Relaxed structures: TaMoSe4

In TaMoSe4, every Mo atom was replaced by W or Re. Each began in the structure of TaMoSe4, and the atoms and the lattice relaxed within its symmetry.

TaReSe4 (P-6m2), spin-polarized, unstable to distortion according to a learned potential, relaxed in PBE+D3(BJ) (VASP):
{"group": "P-6m2", "cell": {"a": 3.385, "c": 12.276}, "sites": [["Re", "1f", "2/3", "1/3", 0.5], ["Se", "2h", "1/3", "2/3", 0.3701], ["Se", "2i", "2/3", "1/3", 0.1378], ["Ta", "1c", "1/3", "2/3", 0]]}
